Computed properties of Hf2V2CN3 (Cmmm)

This crystal was modelled from Ti2V2CN3 (Cmmm; itself made from TiN by substitution) by replacing Ti by Hf.

Method
Our DFT code relaxed the cell in r2SCAN, with our DFT code's soft PAW datasets, plane waves to 500 eV, Gaussian smearing of 0.1 eV. A copy was also relaxed with the hybrid HSE06 (our DFT code).

Computing times, on virtual CPUs of a shared AMD EPYC server
Method | k-points | One run
r2SCAN (our DFT code) | 8×8×13 | 66 s on 1 CPU
r2SCAN+rVV10 (our DFT code) | 8×8×13 | 51 s on 1 CPU
HSE06 (our DFT code) | 7×7×11 | 55 s on 6 CPUs
HISS (our DFT code) | 7×7×11 | 49 s on 6 CPUs
PBEsol+DMFT (w2dynamics) | 14×8×8 | not given
One run is the wall time to compute the 8-atom cell from scratch, at fixed geometry with those k-points, plus any analysis of its bands, orbitals and charges, which differs between methods. DMFT's k-points and times are for primitive cells, which can have fewer atoms, and one run covers its bands and all the iterations of its loop.

The formation energy's elemental references include diamond-cubic C. The resistivity is only the part that phonons cause in a perfect, ordered crystal, by the Boltzmann equation with harmonic phonons and no thermal expansion. In tests, half of 74 compounds measured 1.1 to 2 times r2SCAN's value, or 1.2 to 2.1 times PBEsol's, in part from their defects. A quarter measured more, carbides often several times as much, and a few about a third less than was computed. Spin-orbit coupling is left out, and can matter with Hf: in tests with Ta, W, Re, Ir and Pt, leaving it out put the resistivity 4 to 36% low. The mean over directions is the inverse of the mean conductivity, and is near a polycrystal's value. HSE06 tends to make a metal's bands too wide and its moments too large, so a GGA is often nearer to measurement.

Structure
{"space_group": "Cmmm (No. 65)", "abc_angstrom": [6.195, 8.745, 3.109], "angles": [90, 90, 90], "sites": [["C", "2d", 0, 0, 0.5], ["N", "4e", 0.25, 0.25, 0], ["N", "2c", 0, 0.5, 0.5], ["Hf", "4j", 0, 0.258, 0.5], ["V", "4g", 0.2136, 0, 0]]}

Properties
Property | Method and value
Formation energy (eV/atom) | r2SCAN gives −1.341, HSE06 gives −1.235
Volume per atom (Å³) | r2SCAN gives 10.53, HSE06 gives 10.45
Resistivity from phonons at 300 K (mean over directions), in μΩ cm | r2SCAN gives 43.0

It has no band gap in r2SCAN, and the states at the Fermi level are mainly V d. It has none in HSE06 or HISS either. Local-orbital LDA in the program SIESTA disagrees on the formation energy, giving −1.704 eV/atom. Dynamical mean-field theory (PBEsol+DMFT in w2dynamics; U = 5.8 eV and J = 0.64 eV on V d; a static U of 6 eV on N p) describes the paramagnet at 600 K. Such results depend on U and J, and some true Mott insulators stay metals. The paramagnet is a Fermi liquid. It has a mass enhancement of 1.6 and no large unscreened d moment.

Stability
At 0 K, r2SCAN finds no imaginary vibration in a supercell of 128 atoms.